Relaxed structures: TaAs2

In TaAs2, every Ta atom was replaced by Ti, V, Nb or W. Each began in the structure of TaAs2, and the atoms and the lattice relaxed within its symmetry.

TaAs2 (P6422), relaxed in LDA (VASP):
{"group": "P6_422", "cell": {"a": 4.814, "c": 7.263}, "sites": [["As", "6i", 0.1652, 0.3304, 0], ["Ta", "3c", 0, 0.5, "1/3"]]}

TaAs2 (P6422), relaxed in HISS (our DFT code):
{"group": "P6_422", "cell": {"a": 4.831, "c": 7.253}, "sites": [["As", "6i", 0.1642, 0.3285, 0], ["Ta", "3c", 0, 0.5, "1/3"]]}

TiAs2 (P6422), relaxed in PBEsol (our DFT code):
{"group": "P6_422", "cell": {"a": 4.968, "c": 6.726}, "sites": [["As", "6i", 0.1664, 0.3328, 0], ["Ti", "3c", 0, 0.5, "1/3"]]}

TiAs2 (P6422), relaxed in r2SCAN (VASP):
{"group": "P6_422", "cell": {"a": 5.053, "c": 6.72}, "sites": [["As", "6i", 0.1667, 0.3334, 0], ["Ti", "3c", 0, 0.5, "1/3"]]}

TiAs2 (P6422), relaxed in HSE06 (our DFT code):
{"group": "P6_422", "cell": {"a": 5.009, "c": 6.684}, "sites": [["As", "6i", 0.1661, 0.3323, 0], ["Ti", "3c", 0, 0.5, "1/3"]]}

VAs2 (P6422), unstable to distortion according to a learned potential, relaxed in PBEsol (our DFT code):
{"group": "P6_422", "cell": {"a": 4.707, "c": 7.034}, "sites": [["As", "6i", 0.167, 0.3341, 0], ["V", "3c", 0, 0.5, "1/3"]]}

VAs2 (P6422), unstable to distortion according to a learned potential, relaxed in r2SCAN (VASP):
{"group": "P6_422", "cell": {"a": 4.751, "c": 7.077}, "sites": [["As", "6i", 0.1668, 0.3337, 0], ["V", "3c", 0, 0.5, "1/3"]]}

VAs2 (P6422), unstable to distortion according to a learned potential, relaxed in HSE06 (our DFT code):
{"group": "P6_422", "cell": {"a": 4.686, "c": 7.083}, "sites": [["As", "6i", 0.1664, 0.3328, 0], ["V", "3c", 0, 0.5, "1/3"]]}

NbAs2 (P6422), relaxed in PBEsol (our DFT code):
{"group": "P6_422", "cell": {"a": 4.872, "c": 7.178}, "sites": [["As", "6i", 0.1646, 0.3293, 0], ["Nb", "3c", 0, 0.5, "1/3"]]}

NbAs2 (P6422), relaxed in r2SCAN (VASP):
{"group": "P6_422", "cell": {"a": 4.92, "c": 7.215}, "sites": [["As", "6i", 0.1644, 0.3287, 0], ["Nb", "3c", 0, 0.5, "1/3"]]}

NbAs2 (P6422), relaxed in HSE06 (our DFT code):
{"group": "P6_422", "cell": {"a": 4.88, "c": 7.187}, "sites": [["As", "6i", 0.1641, 0.3281, 0], ["Nb", "3c", 0, 0.5, "1/3"]]}

WAs2 (P6422), unstable to distortion according to a learned potential, relaxed in LDA (VASP):
{"group": "P6_422", "cell": {"a": 4.671, "c": 7.512}, "sites": [["As", "6i", 0.1685, 0.3369, 0], ["W", "3c", 0, 0.5, "1/3"]]}

WAs2 (P6422), unstable to distortion according to a learned potential, relaxed in r2SCAN (VASP):
{"group": "P6_422", "cell": {"a": 4.705, "c": 7.622}, "sites": [["As", "6i", 0.1686, 0.3372, 0], ["W", "3c", 0, 0.5, "1/3"]]}

WAs2 (P6422), unstable to distortion according to a learned potential, relaxed in HISS (our DFT code):
{"group": "P6_422", "cell": {"a": 4.655, "c": 7.549}, "sites": [["As", "6i", 0.1681, 0.3363, 0], ["W", "3c", 0, 0.5, "1/3"]]}

WAs2 (P6422), unstable to distortion according to a learned potential, relaxed in HSE06 (our DFT code):
{"group": "P6_422", "cell": {"a": 4.68, "c": 7.575}, "sites": [["As", "6i", 0.1682, 0.3364, 0], ["W", "3c", 0, 0.5, "1/3"]]}

WAs2 (P6422), held on the lattice of TaAs2, relaxed in PBEsol (our DFT code):
{"group": "P6_422", "cell": {"a": 4.832, "c": 7.292}, "sites": [["As", "6i", 0.1685, 0.3369, 0], ["W", "3c", 0, 0.5, "1/3"]]}

WAs2 (P6422), held on the lattice of TaAs2, relaxed in r2SCAN (VASP):
{"group": "P6_422", "cell": {"a": 4.867, "c": 7.346}, "sites": [["As", "6i", 0.1687, 0.3374, 0], ["W", "3c", 0, 0.5, "1/3"]]}

WAs2 (P6422), held on the lattice of TaAs2, relaxed in HSE06 (our DFT code):
{"group": "P6_422", "cell": {"a": 4.843, "c": 7.311}, "sites": [["As", "6i", 0.1681, 0.3362, 0], ["W", "3c", 0, 0.5, "1/3"]]}
